Relaxed structures: Zr3TaSe7Te

One point defect at a time was put into Zr3TaSe7Te: Zr interstitial; Te interstitial. The perfect cell has 36 atoms. Its lattice was held, and the atoms relaxed.

A neutral Zr interstitial in Zr3TaSe7Te (Cm), 36-atom cell, relaxed in r2SCAN+D3(BJ):
37
Lattice="7.1161 -5.5788 0.0181 -7.1161 -5.5788 -0.0181 -1.1651 -5.5788 -11.4884" pbc="T T T"
Se -3.056 -14.896 -11.324
Se -3.056 -11.164 -11.324
Se -3.04 -7.451 -11.293
Se -0.749 -13.03 -8.874
Se -0.753 -9.319 -8.872
Se -0.753 -5.583 -8.872
Zr -2.649 -11.197 -8.706
Zr 4.467 -9.284 -8.688
Zr -2.634 -7.451 -8.604
Te 2.313 -11.159 -8.418
Te -4.803 -9.323 -8.436
Te 2.29 -7.451 -8.43
Se -2.187 -11.161 -5.967
Se -2.272 -7.451 -5.952
Se 4.929 -9.321 -5.949
Zr -4.126 -9.363 -5.585
Zr -4.126 -5.539 -5.585
Se -6.025 -7.451 -5.525
Zr 2.884 -7.451 -5.546
Se 1.013 -9.32 -5.415
Se 1.013 -5.583 -5.415
Zr 5.901 -7.451 -4.215
Se -3.858 -9.358 -2.987
Se -3.858 -5.545 -2.987
Ta 1.498 -8.935 -2.906
Ta -5.627 -7.451 -2.9
Se 3.569 -7.451 -2.9
Ta 1.498 -5.967 -2.906
Se -0.342 -11.06 -2.677
Se -0.566 -7.451 -2.72
Se -0.342 -3.842 -2.677
Se 1.929 -9.3 -0.337
Se 1.929 -5.602 -0.337
Se 1.949 -1.872 -0.315
Zr 0.044 -7.451 -0.081
Zr -7.091 -5.599 -0.028
Zr 0.025 -3.725 -0.01

A neutral Zr interstitial in Zr3TaSe7Te (Cm), 36-atom cell, relaxed in rVV10:
37
Lattice="7.146 -5.6365 -0.0066 -7.146 -5.6365 0.0066 -1.1299 -5.6365 -11.58" pbc="T T T"
Zr -1.105 -9.402 -11.575
Zr -1.105 -5.655 -11.575
Se -3.054 -15.047 -11.428
Se -3.054 -11.282 -11.428
Se -3.032 -7.528 -11.385
Se -0.703 -13.165 -8.934
Se -0.707 -9.418 -8.919
Se -0.707 -5.639 -8.919
Zr -2.634 -11.317 -8.779
Zr 4.512 -9.377 -8.786
Zr -2.616 -7.528 -8.656
Te 2.326 -11.276 -8.515
Te -4.82 -9.418 -8.509
Te 2.302 -7.528 -8.52
Se -2.162 -11.273 -6.01
Se 4.984 -9.42 -6.017
Se -2.24 -7.528 -5.981
Zr -4.129 -9.468 -5.624
Se -6.045 -7.528 -5.566
Zr 2.901 -7.528 -5.593
Zr -4.129 -5.589 -5.624
Se 0.992 -9.421 -5.488
Se 0.992 -5.636 -5.488
Zr 5.926 -7.528 -4.27
Se -3.81 -9.456 -2.985
Se -3.81 -5.601 -2.985
Ta 1.507 -9.066 -2.945
Ta -5.572 -7.528 -2.907
Se 3.589 -7.528 -2.905
Ta 1.507 -5.991 -2.945
Se -0.576 -7.528 -2.764
Se -0.353 -11.171 -2.693
Se -0.353 -3.886 -2.693
Se 1.966 -9.403 -0.325
Se 1.966 -5.654 -0.325
Se 1.988 -1.892 -0.298
Zr 0.056 -7.528 -0.096

A neutral Te interstitial in Zr3TaSe7Te (Cm), 36-atom cell, relaxed in r2SCAN+D3(BJ):
37
Lattice="7.1161 -5.5788 0.0181 -7.1161 -5.5788 -0.0181 -1.1651 -5.5788 -11.4884" pbc="T T T"
Zr -1.287 -9.332 -11.462
Zr -1.301 -5.671 -11.451
Se -3.2 -14.949 -11.228
Se -3.17 -11.206 -11.182
Se -3.199 -7.516 -11.21
Se -0.212 -12.605 -9.589
Se -0.784 -5.642 -8.862
Se -0.717 -9.308 -8.824
Zr 4.394 -9.443 -8.565
Zr -2.388 -11.402 -8.494
Zr -2.647 -7.564 -8.518
Te -4.74 -9.45 -8.41
Te 2.361 -7.457 -8.379
Te 2.289 -11.22 -8.28
Se -0.903 -13.502 -7.549
Se -2.228 -7.525 -5.881
Se -2.323 -11.207 -5.754
Zr -4.132 -9.334 -5.616
Zr -4.184 -5.703 -5.554
Te 4.951 -9.405 -5.473
Zr 2.809 -7.457 -5.454
Se 0.98 -9.429 -5.372
Se 0.962 -5.534 -5.403
Se -6.077 -7.514 -5.245
Se -3.787 -9.304 -2.938
Se -0.381 -7.478 -2.905
Se 3.066 -7.486 -2.909
Se -3.788 -5.678 -2.868
Ta 1.384 -5.331 -2.874
Ta 1.358 -9.672 -2.828
Ta -5.695 -7.452 -2.768
Se -0.564 -11.285 -2.646
Se -0.527 -3.708 -2.619
Zr -0.288 -7.505 -0.398
Se 1.802 -5.585 -0.399
Se 1.739 -9.372 -0.349
Se 1.824 -1.915 -0.195

A neutral Te interstitial in Zr3TaSe7Te (Cm), 36-atom cell, relaxed in rVV10:
37
Lattice="7.146 -5.6365 -0.0066 -7.146 -5.6365 0.0066 -1.1299 -5.6365 -11.58" pbc="T T T"
Zr -1.246 -9.422 -11.551
Zr -1.267 -5.735 -11.544
Se -3.209 -15.109 -11.335
Se -3.176 -11.315 -11.292
Se -3.199 -7.596 -11.308
Se -0.176 -12.734 -9.689
Se -0.673 -9.407 -8.877
Se -0.738 -5.696 -8.923
Zr 4.427 -9.548 -8.667
Zr -2.384 -11.523 -8.567
Zr -2.626 -7.645 -8.576
Te -4.757 -9.541 -8.476
Te 2.37 -7.535 -8.466
Te 2.307 -11.334 -8.353
Se -0.881 -13.64 -7.606
Se -2.187 -7.604 -5.911
Se -2.285 -11.324 -5.784
Zr -4.117 -9.432 -5.646
Zr -4.185 -5.768 -5.568
Te 5.006 -9.513 -5.52
Zr 2.841 -7.535 -5.492
Se 0.971 -5.593 -5.469
Se 0.982 -9.526 -5.434
Se -6.096 -7.597 -5.271
Se -0.396 -7.552 -2.953
Se -3.746 -9.393 -2.935
Se 3.127 -7.563 -2.926
Se -3.756 -5.735 -2.851
Ta 1.41 -5.37 -2.903
Ta 1.372 -9.782 -2.849
Ta -5.697 -7.53 -2.765
Se -0.587 -11.407 -2.68
Se -0.544 -3.742 -2.645
Zr -0.315 -7.585 -0.42
Se 1.846 -5.634 -0.402
Se 1.766 -9.466 -0.342
Se 1.859 -1.932 -0.175
